Relaxed structures: IrSb3

A uniaxial stress strained IrSb3 along [111]. Positive strain is tensile. The atoms and the rest of the lattice relaxed, so that the only stress is the imposed one.

IrSb3 (Im-3), relaxed in AM05 (VASP):
{"group": "Im-3", "cell": {"a": 9.268}, "sites": [["Ir", "8c", 0.25, 0.25, 0.25], ["Sb", "24g", 0, 0.3399, 0.1543]]}

IrSb3 (Im-3), relaxed in revTPSS (VASP):
{"group": "Im-3", "cell": {"a": 9.276}, "sites": [["Ir", "8c", 0.25, 0.25, 0.25], ["Sb", "24g", 0, 0.3402, 0.1545]]}

IrSb3 (Im-3), -0.8% uniaxial strain along [111], relaxed in r2SCAN (our DFT code):
{"group": "R-3", "cell": {"a": 13.218, "c": 8.013}, "sites": [["Ir", "3b", 0, 0, 0.5], ["Ir", "9d", 0, 0.5, 0.5], ["Sb", "18f", 0.0108, 0.8355, 0.3286], ["Sb", "18f", 0.0559, 0.451, 0.7917]]}

IrSb3 (Im-3), -0.8% uniaxial strain along [111], relaxed in PBEsol (our DFT code):
{"group": "R-3", "cell": {"a": 13.15, "c": 7.97}, "sites": [["Ir", "3b", 0, 0, 0.5], ["Ir", "9d", 0, 0.5, 0.5], ["Sb", "18f", 0.0105, 0.8352, 0.3292], ["Sb", "18f", 0.0556, 0.4505, 0.7916]]}

IrSb3 (Im-3), -0.8% uniaxial strain along [111], relaxed in AM05 (VASP):
{"group": "R-3", "cell": {"a": 13.137, "c": 7.962}, "sites": [["Ir", "3b", 0, 0, 0.5], ["Ir", "9d", 0, 0.5, 0.5], ["Sb", "18f", 0.0102, 0.8351, 0.3294], ["Sb", "18f", 0.0555, 0.4503, 0.7913]]}

IrSb3 (Im-3), -1.6% uniaxial strain along [111], relaxed in r2SCAN (our DFT code):
{"group": "R-3", "cell": {"a": 13.248, "c": 7.948}, "sites": [["Ir", "3b", 0, 0, 0.5], ["Ir", "9d", 0, 0.5, 0.5], ["Sb", "18f", 0.0106, 0.8354, 0.3286], ["Sb", "18f", 0.0562, 0.4508, 0.7926]]}

IrSb3 (Im-3), -1.6% uniaxial strain along [111], relaxed in PBEsol (our DFT code):
{"group": "R-3", "cell": {"a": 13.181, "c": 7.905}, "sites": [["Ir", "3b", 0, 0, 0.5], ["Ir", "9d", 0, 0.5, 0.5], ["Sb", "18f", 0.0103, 0.8351, 0.3291], ["Sb", "18f", 0.0559, 0.4504, 0.7925]]}

IrSb3 (Im-3), -1.6% uniaxial strain along [111], relaxed in AM05 (VASP):
{"group": "R-3", "cell": {"a": 13.168, "c": 7.898}, "sites": [["Ir", "3b", 0, 0, 0.5], ["Ir", "9d", 0, 0.5, 0.5], ["Sb", "18f", 0.01, 0.835, 0.3294], ["Sb", "18f", 0.0558, 0.4502, 0.7922]]}

IrSb3 (Im-3), -2.4% uniaxial strain along [111], relaxed in r2SCAN (our DFT code):
{"group": "R-3", "cell": {"a": 13.278, "c": 7.884}, "sites": [["Ir", "3b", 0, 0, 0.5], ["Ir", "9d", 0, 0.5, 0.5], ["Sb", "18f", 0.0104, 0.8353, 0.3285], ["Sb", "18f", 0.0564, 0.4507, 0.7935]]}

IrSb3 (Im-3), -2.4% uniaxial strain along [111], relaxed in PBEsol (our DFT code):
{"group": "R-3", "cell": {"a": 13.213, "c": 7.841}, "sites": [["Ir", "3b", 0, 0, 0.5], ["Ir", "9d", 0, 0.5, 0.5], ["Sb", "18f", 0.01, 0.8349, 0.3292], ["Sb", "18f", 0.0562, 0.4503, 0.7935]]}

IrSb3 (Im-3), -2.4% uniaxial strain along [111], relaxed in AM05 (VASP):
{"group": "R-3", "cell": {"a": 13.2, "c": 7.834}, "sites": [["Ir", "3b", 0, 0, 0.5], ["Ir", "9d", 0, 0.5, 0.5], ["Sb", "18f", 0.0097, 0.8349, 0.3293], ["Sb", "18f", 0.0561, 0.45, 0.7932]]}

IrSb3 (Im-3), -2.4% uniaxial strain along [111], relaxed in revTPSS (VASP):
{"group": "R-3", "cell": {"a": 13.213, "c": 7.841}, "sites": [["Ir", "3b", 0, 0, 0.5], ["Ir", "9d", 0, 0.5, 0.5], ["Sb", "18f", 0.0097, 0.8346, 0.3297], ["Sb", "18f", 0.056, 0.4499, 0.7934]]}

IrSb3 (Im-3), -2.4% uniaxial strain along [111], other dimensions held, relaxed in r2SCAN (our DFT code):
{"group": "R-3", "cell": {"a": 13.19, "c": 7.884}, "sites": [["Ir", "3b", 0, 0, 0.5], ["Ir", "9d", 0, 0.5, 0.5], ["Sb", "18f", 0.0107, 0.8354, 0.3285], ["Sb", "18f", 0.0562, 0.4508, 0.7931]]}

IrSb3 (Im-3), -2.4% uniaxial strain along [111], other dimensions held, relaxed in PBEsol (our DFT code):
{"group": "R-3", "cell": {"a": 13.12, "c": 7.841}, "sites": [["Ir", "3b", 0, 0, 0.5], ["Ir", "9d", 0, 0.5, 0.5], ["Sb", "18f", 0.0103, 0.8351, 0.3291], ["Sb", "18f", 0.0559, 0.4504, 0.7931]]}

IrSb3 (Im-3), -2.4% uniaxial strain along [111], other dimensions held, relaxed in AM05 (VASP):
{"group": "R-3", "cell": {"a": 13.107, "c": 7.834}, "sites": [["Ir", "3b", 0, 0, 0.5], ["Ir", "9d", 0, 0.5, 0.5], ["Sb", "18f", 0.01, 0.835, 0.3293], ["Sb", "18f", 0.0559, 0.4502, 0.7928]]}
